Relaxed structures: Ag4Cu

One point defect at a time was put into Ag4Cu: Ag-on-Cu antisite; Ag vacancy (next to 8 Ag and 4 Cu); Cu-on-Ag antisite (next to 8 Ag and 4 Cu). The perfect cell has 25 atoms. Its lattice was held, and the atoms relaxed.

Ag4Cu (I4/mmm), relaxed in PBEsol (our DFT code):
{"group": "I4/mmm", "cell": {"a": 2.826, "c": 19.548}, "sites": [["Ag", "4e", 0, 0, 0.1969], ["Ag", "4e", 0, 0, 0.4095], ["Cu", "2a", 0, 0, 0]]}

Ag4Cu (I4/mmm), relaxed in BEEF-vdW (VASP):
{"group": "I4/mmm", "cell": {"a": 2.933, "c": 20.176}, "sites": [["Ag", "4e", 0, 0, 0.1968], ["Ag", "4e", 0, 0, 0.4099], ["Cu", "2a", 0, 0, 0]]}

A neutral Ag-on-Cu antisite in Ag4Cu (I4/mmm), 25-atom cell, relaxed in r2SCAN (our DFT code):
{"group": "I4/m", "cell": {"a": 6.39, "c": 19.745}, "sites": [["Ag", "2a", 0, 0, 0], ["Ag", "4e", 0, 0, 0.1964], ["Ag", "4e", 0, 0, 0.4103], ["Ag", "16i", 0.1002, 0.299, 0.3022], ["Ag", "16i", 0.1034, 0.3052, 0.0929], ["Cu", "8h", 0.0969, 0.3015, 0.5]]}

A neutral Ag-on-Cu antisite in Ag4Cu (I4/mmm), 25-atom cell, relaxed in PBEsol (our DFT code):
{"group": "I4/m", "cell": {"a": 6.318, "c": 19.548}, "sites": [["Ag", "2a", 0, 0, 0], ["Ag", "4e", 0, 0, 0.1966], ["Ag", "4e", 0, 0, 0.4096], ["Ag", "16i", 0.1001, 0.2991, 0.3021], ["Ag", "16i", 0.1031, 0.3048, 0.0934], ["Cu", "8h", 0.0975, 0.3012, 0.5]]}

A neutral Ag-on-Cu antisite in Ag4Cu (I4/mmm), 25-atom cell, relaxed in BEEF-vdW (VASP):
{"group": "I4/m", "cell": {"a": 6.558, "c": 20.176}, "sites": [["Ag", "2a", 0, 0, 0], ["Ag", "4e", 0, 0, 0.1964], ["Ag", "4e", 0, 0, 0.4101], ["Ag", "16i", 0.1002, 0.299, 0.3022], ["Ag", "16i", 0.1034, 0.3051, 0.0931], ["Cu", "8h", 0.0975, 0.3022, 0.5]]}

A neutral Ag-on-Cu antisite in Ag4Cu (I4/mmm), 25-atom cell, relaxed in r2SCAN+SOC (our DFT code):
{"group": "I4/m", "cell": {"a": 6.389, "c": 19.727}, "sites": [["Ag", "2a", 0, 0, 0], ["Ag", "4e", 0, 0, 0.1964], ["Ag", "4e", 0, 0, 0.4103], ["Ag", "16i", 0.1002, 0.299, 0.3022], ["Ag", "16i", 0.1034, 0.3052, 0.0929], ["Cu", "8h", 0.097, 0.3015, 0.5]]}

A neutral Ag vacancy (next to 8 Ag and 4 Cu) in Ag4Cu (I4/mmm), 25-atom cell, relaxed in r2SCAN (our DFT code):
{"group": "I4", "cell": {"a": 6.39, "c": 19.745}, "sites": [["Ag", "2a", 0, 0, 0.3913], ["Ag", "2a", 0, 0, 0.6046], ["Ag", "2a", 0, 0, 0.9969], ["Ag", "8c", 0.0984, 0.3005, 0.8883], ["Ag", "8c", 0.0989, 0.2978, 0.1053], ["Ag", "8c", 0.1008, 0.3005, 0.4974], ["Ag", "8c", 0.103, 0.3035, 0.7107], ["Cu", "2a", 0, 0, 0.7985], ["Cu", "8c", 0.0967, 0.2875, 0.2981]]}

A neutral Ag vacancy (next to 8 Ag and 4 Cu) in Ag4Cu (I4/mmm), 25-atom cell, relaxed in PBEsol (our DFT code):
{"group": "I4", "cell": {"a": 6.318, "c": 19.548}, "sites": [["Ag", "2a", 0, 0, 0.3918], ["Ag", "2a", 0, 0, 0.6044], ["Ag", "2a", 0, 0, 0.9971], ["Ag", "8c", 0.0988, 0.3004, 0.8891], ["Ag", "8c", 0.0988, 0.2979, 0.1049], ["Ag", "8c", 0.1009, 0.3004, 0.4975], ["Ag", "8c", 0.1034, 0.3033, 0.7099], ["Cu", "2a", 0, 0, 0.7985], ["Cu", "8c", 0.0968, 0.2891, 0.2982]]}

A neutral Ag vacancy (next to 8 Ag and 4 Cu) in Ag4Cu (I4/mmm), 25-atom cell, relaxed in BEEF-vdW (VASP):
{"group": "I4", "cell": {"a": 6.558, "c": 20.176}, "sites": [["Ag", "2a", 0, 0, 0.3921], ["Ag", "2a", 0, 0, 0.6044], ["Ag", "2a", 0, 0, 0.9968], ["Ag", "8c", 0.0983, 0.3006, 0.8886], ["Ag", "8c", 0.099, 0.2979, 0.105], ["Ag", "8c", 0.1009, 0.3006, 0.4974], ["Ag", "8c", 0.1023, 0.3032, 0.7104], ["Cu", "2a", 0, 0, 0.7988], ["Cu", "8c", 0.0965, 0.2863, 0.2981]]}

A neutral Ag vacancy (next to 8 Ag and 4 Cu) in Ag4Cu (I4/mmm), 25-atom cell, relaxed in r2SCAN+SOC (our DFT code):
{"group": "I4", "cell": {"a": 6.389, "c": 19.727}, "sites": [["Ag", "2a", 0, 0, 0.3913], ["Ag", "2a", 0, 0, 0.6046], ["Ag", "2a", 0, 0, 0.9969], ["Ag", "8c", 0.0984, 0.3005, 0.8884], ["Ag", "8c", 0.0989, 0.2978, 0.1052], ["Ag", "8c", 0.1009, 0.3005, 0.4974], ["Ag", "8c", 0.1029, 0.3035, 0.7107], ["Cu", "2a", 0, 0, 0.7986], ["Cu", "8c", 0.0966, 0.2875, 0.2981]]}

A neutral Cu-on-Ag antisite (next to 8 Ag and 4 Cu) in Ag4Cu (I4/mmm), 25-atom cell, relaxed in r2SCAN (our DFT code):
{"group": "I4", "cell": {"a": 6.39, "c": 19.745}, "sites": [["Ag", "2a", 0, 0, 0.3929], ["Ag", "2a", 0, 0, 0.6041], ["Ag", "2a", 0, 0, 0.9961], ["Ag", "8c", 0.0972, 0.301, 0.8881], ["Ag", "8c", 0.0985, 0.2968, 0.1054], ["Ag", "8c", 0.1005, 0.3012, 0.4976], ["Ag", "8c", 0.1042, 0.3021, 0.7105], ["Cu", "2a", 0, 0, 0.2109], ["Cu", "2a", 0, 0, 0.7986], ["Cu", "8c", 0.0963, 0.2849, 0.2978]]}

A neutral Cu-on-Ag antisite (next to 8 Ag and 4 Cu) in Ag4Cu (I4/mmm), 25-atom cell, relaxed in PBEsol (our DFT code):
{"group": "I4", "cell": {"a": 6.318, "c": 19.548}, "sites": [["Ag", "2a", 0, 0, 0.3929], ["Ag", "2a", 0, 0, 0.6039], ["Ag", "2a", 0, 0, 0.9965], ["Ag", "8c", 0.0979, 0.3008, 0.889], ["Ag", "8c", 0.0986, 0.2972, 0.105], ["Ag", "8c", 0.1004, 0.301, 0.4977], ["Ag", "8c", 0.1045, 0.302, 0.7098], ["Cu", "2a", 0, 0, 0.2098], ["Cu", "2a", 0, 0, 0.7988], ["Cu", "8c", 0.0967, 0.2875, 0.2981]]}

A neutral Cu-on-Ag antisite (next to 8 Ag and 4 Cu) in Ag4Cu (I4/mmm), 25-atom cell, relaxed in BEEF-vdW (VASP):
{"group": "I4", "cell": {"a": 6.558, "c": 20.176}, "sites": [["Ag", "2a", 0, 0, 0.3933], ["Ag", "2a", 0, 0, 0.6041], ["Ag", "2a", 0, 0, 0.9962], ["Ag", "8c", 0.0972, 0.3011, 0.8883], ["Ag", "8c", 0.0985, 0.2969, 0.1053], ["Ag", "8c", 0.1006, 0.3012, 0.4976], ["Ag", "8c", 0.1034, 0.302, 0.7103], ["Cu", "2a", 0, 0, 0.2102], ["Cu", "2a", 0, 0, 0.7987], ["Cu", "8c", 0.0962, 0.2844, 0.2978]]}

A neutral Cu-on-Ag antisite (next to 8 Ag and 4 Cu) in Ag4Cu (I4/mmm), 25-atom cell, relaxed in r2SCAN+SOC (our DFT code):
{"group": "I4", "cell": {"a": 6.389, "c": 19.727}, "sites": [["Ag", "2a", 0, 0, 0.3929], ["Ag", "2a", 0, 0, 0.6041], ["Ag", "2a", 0, 0, 0.9961], ["Ag", "8c", 0.0973, 0.301, 0.8881], ["Ag", "8c", 0.0985, 0.2968, 0.1054], ["Ag", "8c", 0.1005, 0.3012, 0.4976], ["Ag", "8c", 0.1042, 0.3021, 0.7104], ["Cu", "2a", 0, 0, 0.2108], ["Cu", "2a", 0, 0, 0.7986], ["Cu", "8c", 0.0964, 0.2851, 0.2979]]}
